Computed properties of AgCuCdSnSe2S2 (C2)

This crystal was built from AgCuCdSnSe4 (I-4) by making a 1 + 1 superlattice of Se and S (001) planes.

r2SCAN: meta-GGA DFT (VASP), gave the structure
HSE06: hybrid DFT (VASP), at the r2SCAN geometry
PBEsol: plane-wave DFT (VASP), relaxed for itself

Computing times, on virtual CPUs of a shared AMD EPYC server
Method | k-points | One run
r2SCAN (VASP) | 5×5×5 | not given
PBEsol (VASP) | 5×5×5 | not given
MS2 (GPAW) | 5×5×5 | 6.3 min on 8 CPUs
HSE06 (VASP) | 3×3×3 | not given
revPBE0 (VASP) | 3×3×3 | not given
One run is the wall time to compute the 8-atom cell from scratch, at fixed geometry with those k-points, plus any analysis of its bands, orbitals and charges, which differs between methods.

The formation energy's elemental references include the S8 molecule. Optical values are for the mean permittivity over polarisations, from direct transitions, broadened by 0.1 eV or more, and lack excitons, local fields and phonons. They have a k-mesh of their own (8×8×8), which can leave them a few per cent off. For HSE06 they come from the transitions of r2SCAN, all moved by the difference between the direct gaps, which can jump by a few tenths of an eV where that gap changes its k-point or its bands. The onset of absorption is not the band gap. In tests on known crystals, it was typically 23% too low in PBEsol and 8% too low in r2SCAN, but 9% too high with the hybrid HSE06.

The crystal is monoclinic (C2). Its primitive cell in POSCAR format:
AgCuCdSnSe2S2
1.0
5.7047 -0.0731 0
-0.073 5.7334 0
2.8159 2.8302 5.979
Cu S Se Ag Cd Sn
1 2 2 1 1 1
Direct
0.2645 0.7645 0.471
0.6085 0.1122 0.2686
0.1229 0.6191 0.2686
0.3661 0.396 0.7272
0.9067 0.8768 0.7272
0.9858 0.9858 0.0283
0.4954 0.4954 0.0092
0.7501 0.2501 0.4999

Band gap (eV): r2SCAN gives 0.19, HSE06 gives 0.83, PBEsol gives 0.00
Formation energy (eV/atom): r2SCAN gives −0.450, PBEsol gives −0.343
Volume per atom (Å³): r2SCAN gives 24.44, PBEsol gives 23.82
Onset of strong absorption (10 per μm), in eV: r2SCAN gives 1.35, HSE06 gives 1.85
Reflectance at 589 nm (%): r2SCAN gives 20.7, HSE06 gives 31.4, PBEsol gives 22.6
Refractive index at 589 nm: r2SCAN gives 2.37, HSE06 gives 3.21, PBEsol gives 2.58

The r2SCAN gap is so narrow that the bands may be crossed or inverted. revPBE0 typically makes a semiconductor's gap 0.6 eV too wide. The hybrid revPBE0 in the program VASP disagrees on the band gap, giving 1.52 eV.

At 0 K, the machine-learned potential MACE-MPA-0 finds no imaginary vibration in a supercell of 64 atoms.